Relaxed structures: AlBN2

In strained AlBN2, one N atom in 16 (next to 4 B) was replaced by C or O. All runs used one cell of 32 atoms, in which the atoms and the lattice normal to the strained plane relaxed.

AlBN2 (C222), under +3% of biaxial strain in the (110) plane ({100} on the underlying cubic axes), relaxed in PBEsol (VASP):
{"group": "C222", "cell": {"a": 3.843, "b": 4.068, "c": 8.47}, "sites": [["Al", "4k", 0.25, 0.25, 0.1441], ["B", "4k", 0.25, 0.25, 0.6058], ["N", "2b", 0, 0.5, 0], ["N", "2c", 0, 0.5, 0.5], ["N", "4i", 0, 0, 0.2901]]}

AlBN2 (C222), under +3% of biaxial strain in the (110) plane ({100} on the underlying cubic axes), relaxed in revTPSS (VASP):
{"group": "C222", "cell": {"a": 3.864, "b": 4.068, "c": 8.47}, "sites": [["Al", "4k", 0.25, 0.25, 0.8561], ["B", "4k", 0.25, 0.25, 0.3941], ["N", "2a", 0, 0, 0], ["N", "2d", 0, 0, 0.5], ["N", "4j", 0, 0.5, 0.2893]]}

C substituting for N (next to 4 B) in AlBN2 (C222), under +3% of biaxial strain in the (110) plane ({100} on the underlying cubic axes), 1 in 16, spin-polarized, relaxed in PBEsol (VASP):
{"group": "F222", "cell": {"a": 7.734, "b": 8.137, "c": 16.939}, "sites": [["Al", "16k", 0.1244, 0.1238, 0.179], ["Al", "16k", 0.1252, 0.1258, 0.6773], ["B", "16k", 0.1245, 0.1237, 0.9469], ["B", "16k", 0.1268, 0.1289, 0.4475], ["C", "4b", 0, 0, 0.5], ["N", "4a", 0, 0, 0], ["N", "4c", 0.25, 0.25, 0.25], ["N", "4d", 0.25, 0.25, 0.75], ["N", "8g", 0, 0, 0.2516], ["N", "8h", 0.25, 0.25, 0.0001], ["N", "16k", 0.0001, 0.2468, 0.8947], ["N", "16k", 0.2479, 0.0002, 0.8949]]}

C substituting for N (next to 4 B) in AlBN2 (C222), under +3% of biaxial strain in the (110) plane ({100} on the underlying cubic axes), 1 in 16, spin-polarized, relaxed in revTPSS (VASP):
{"group": "F222", "cell": {"a": 7.795, "b": 8.137, "c": 16.939}, "sites": [["Al", "16k", 0.1246, 0.124, 0.1789], ["Al", "16k", 0.125, 0.1257, 0.6772], ["B", "16k", 0.1238, 0.1233, 0.9466], ["B", "16k", 0.1285, 0.1299, 0.4487], ["C", "4b", 0, 0, 0.5], ["N", "4a", 0, 0, 0], ["N", "4c", 0.25, 0.25, 0.25], ["N", "4d", 0.25, 0.25, 0.75], ["N", "8g", 0, 0, 0.2514], ["N", "8h", 0.25, 0.25, 0.0002], ["N", "16k", 0.0001, 0.247, 0.8946], ["N", "16k", 0.2479, 0.0004, 0.8946]]}

O substituting for N (next to 4 B) in AlBN2 (C222), under +3% of biaxial strain in the (110) plane ({100} on the underlying cubic axes), 1 in 16, spin-polarized, relaxed in PBEsol (VASP):
32
Lattice="-0.0277 4.0684 3.8669 0.0277 4.0684 -3.8669 -8.4973 0 3.9272" pbc="T T T"
N -0.02 4.074 -1.894
B -3.347 5.162 -0.972
Al -1.234 3.045 -0.944
N -0.014 2.017 0.011
N -2.5 4.086 -0.024
N -0.014 6.119 0.011
N -4.268 2.046 0.052
N -6.033 4.039 0.059
B -3.161 6.902 0.796
Al -1.226 5.081 0.945
Al -1.239 1.024 0.989
B -3.347 3.075 0.973
B -5.143 5.065 1.024
Al -7.31 3.07 1.056
N -2.468 2.086 1.924
N -2.485 6.083 1.938
O -4.262 0.313 1.975
N -6.056 2.086 2.026
N -4.262 4.085 1.975
N -6.04 6.083 2.011
Al -1.214 3.07 2.893
B -3.382 5.065 2.925
Al -7.285 1.024 2.96
B -5.178 3.075 2.976
Al -7.299 5.081 3.004
B -5.363 6.902 3.153
N -4.257 2.046 3.897
N -2.492 4.039 3.89
N -6.025 4.086 3.974
Al -7.291 3.045 4.893
B -5.178 5.162 4.921
N -8.505 4.074 5.843

O substituting for N (next to 4 B) in AlBN2 (C222), under +3% of biaxial strain in the (110) plane ({100} on the underlying cubic axes), 1 in 16, spin-polarized, relaxed in revTPSS (VASP):
32
Lattice="-0.0281 4.0684 3.8889 0.0281 4.0684 -3.8889 -8.4977 0 3.9504" pbc="T T T"
N -0.019 4.075 -1.904
B -3.346 5.161 -0.978
Al -1.232 3.046 -0.949
N -0.014 2.016 0.011
N -2.494 4.086 -0.024
N -0.014 6.12 0.011
N -4.268 2.046 0.053
N -6.039 4.04 0.061
B -3.155 6.897 0.794
Al -1.224 5.083 0.949
Al -1.238 1.025 0.995
B -3.344 3.074 0.98
B -5.143 5.064 1.031
Al -7.313 3.071 1.064
N -2.462 2.086 1.935
N -2.479 6.086 1.948
O -4.263 0.306 1.986
N -6.063 2.086 2.038
N -4.263 4.086 1.986
N -6.046 6.086 2.025
Al -1.212 3.071 2.909
B -3.382 5.064 2.942
Al -7.287 1.025 2.977
B -5.181 3.074 2.993
Al -7.301 5.083 3.023
B -5.37 6.897 3.178
N -4.257 2.046 3.919
N -2.486 4.04 3.911
N -6.031 4.086 3.996
Al -7.294 3.046 4.922
B -5.179 5.161 4.95
N -8.506 4.075 5.876
